Relaxed structures: Cd6SeTe5

In Cd6SeTe5, every Cd atom was replaced by Mg, Zn or Hg. Each began in the structure of Cd6SeTe5, and the atoms and the lattice relaxed within its symmetry.

Cd6SeTe5 (P3m1), relaxed in PBEsol (GPAW):
{"group": "P3m1", "cell": {"a": 4.53, "c": 22.169}, "sites": [["Cd", "1a", 0, 0, 0.3348], ["Cd", "1a", 0, 0, 0.8256], ["Cd", "1b", "1/3", "2/3", 0.5045], ["Cd", "1b", "1/3", "2/3", 0.9952], ["Cd", "1c", "2/3", "1/3", 0.165], ["Cd", "1c", "2/3", "1/3", 0.6747], ["Se", "1a", 0, 0, 0.7068], ["Te", "1a", 0, 0, 0.2087], ["Te", "1b", "1/3", "2/3", 0.3785], ["Te", "1b", "1/3", "2/3", 0.8692], ["Te", "1c", "2/3", "1/3", 0.0389], ["Te", "1c", "2/3", "1/3", 0.5481]]}

Cd6SeTe5 (P3m1), relaxed in LDA (CP2K):
{"group": "P3m1", "cell": {"a": 4.516, "c": 22.092}, "sites": [["Cd", "1a", 0, 0, 0.3349], ["Cd", "1a", 0, 0, 0.8252], ["Cd", "1b", "1/3", "2/3", 0.5048], ["Cd", "1b", "1/3", "2/3", 0.995], ["Cd", "1c", "2/3", "1/3", 0.1649], ["Cd", "1c", "2/3", "1/3", 0.6751], ["Se", "1a", 0, 0, 0.7066], ["Te", "1a", 0, 0, 0.2087], ["Te", "1b", "1/3", "2/3", 0.3787], ["Te", "1b", "1/3", "2/3", 0.8688], ["Te", "1c", "2/3", "1/3", 0.0388], ["Te", "1c", "2/3", "1/3", 0.5485]]}

Mg6SeTe5 (P3m1), relaxed in PBEsol (GPAW) (doubtful):
{"group": "P3m1", "cell": {"a": 4.489, "c": 22.031}, "sites": [["Mg", "1a", 0, 0, 0.3353], ["Mg", "1a", 0, 0, 0.8231], ["Mg", "1b", "1/3", "2/3", 0.5059], ["Mg", "1b", "1/3", "2/3", 0.994], ["Mg", "1c", "2/3", "1/3", 0.1646], ["Mg", "1c", "2/3", "1/3", 0.6764], ["Se", "1a", 0, 0, 0.7065], ["Te", "1a", 0, 0, 0.2089], ["Te", "1b", "1/3", "2/3", 0.3795], ["Te", "1b", "1/3", "2/3", 0.8677], ["Te", "1c", "2/3", "1/3", 0.0383], ["Te", "1c", "2/3", "1/3", 0.55]]}

Mg6SeTe5 (P3m1), relaxed in LDA (CP2K):
{"group": "P3m1", "cell": {"a": 4.479, "c": 21.965}, "sites": [["Mg", "1a", 0, 0, 0.3351], ["Mg", "1a", 0, 0, 0.823], ["Mg", "1b", "1/3", "2/3", 0.5053], ["Mg", "1b", "1/3", "2/3", 0.9946], ["Mg", "1c", "2/3", "1/3", 0.1649], ["Mg", "1c", "2/3", "1/3", 0.6767], ["Se", "1a", 0, 0, 0.7066], ["Te", "1a", 0, 0, 0.2087], ["Te", "1b", "1/3", "2/3", 0.379], ["Te", "1b", "1/3", "2/3", 0.8679], ["Te", "1c", "2/3", "1/3", 0.0385], ["Te", "1c", "2/3", "1/3", 0.5497]]}

Hg6SeTe5 (P3m1), relaxed in LDA (CP2K):
{"group": "P3m1", "cell": {"a": 4.534, "c": 22.197}, "sites": [["Hg", "1a", 0, 0, 0.3347], ["Hg", "1a", 0, 0, 0.8256], ["Hg", "1b", "1/3", "2/3", 0.5046], ["Hg", "1b", "1/3", "2/3", 0.9948], ["Hg", "1c", "2/3", "1/3", 0.1647], ["Hg", "1c", "2/3", "1/3", 0.6752], ["Se", "1a", 0, 0, 0.7068], ["Te", "1a", 0, 0, 0.2087], ["Te", "1b", "1/3", "2/3", 0.3785], ["Te", "1b", "1/3", "2/3", 0.8692], ["Te", "1c", "2/3", "1/3", 0.0389], ["Te", "1c", "2/3", "1/3", 0.5482]]}

Hg6SeTe5 (P3m1), held on the lattice of Cd6SeTe5, relaxed in PBEsol (GPAW):
{"group": "P3m1", "cell": {"a": 4.53, "c": 22.169}, "sites": [["Hg", "1a", 0, 0, 0.3346], ["Hg", "1a", 0, 0, 0.8264], ["Hg", "1b", "1/3", "2/3", 0.5042], ["Hg", "1b", "1/3", "2/3", 0.9952], ["Hg", "1c", "2/3", "1/3", 0.1649], ["Hg", "1c", "2/3", "1/3", 0.6745], ["Se", "1a", 0, 0, 0.7068], ["Te", "1a", 0, 0, 0.2087], ["Te", "1b", "1/3", "2/3", 0.3783], ["Te", "1b", "1/3", "2/3", 0.8695], ["Te", "1c", "2/3", "1/3", 0.0391], ["Te", "1c", "2/3", "1/3", 0.5477]]}

Hg6SeTe5 (P3m1), held on the lattice of Cd6SeTe5, relaxed in LDA (CP2K):
{"group": "P3m1", "cell": {"a": 4.516, "c": 22.092}, "sites": [["Hg", "1a", 0, 0, 0.3347], ["Hg", "1a", 0, 0, 0.8255], ["Hg", "1b", "1/3", "2/3", 0.5047], ["Hg", "1b", "1/3", "2/3", 0.9948], ["Hg", "1c", "2/3", "1/3", 0.1647], ["Hg", "1c", "2/3", "1/3", 0.6754], ["Se", "1a", 0, 0, 0.7066], ["Te", "1a", 0, 0, 0.2088], ["Te", "1b", "1/3", "2/3", 0.3786], ["Te", "1b", "1/3", "2/3", 0.869], ["Te", "1c", "2/3", "1/3", 0.0389], ["Te", "1c", "2/3", "1/3", 0.5483]]}
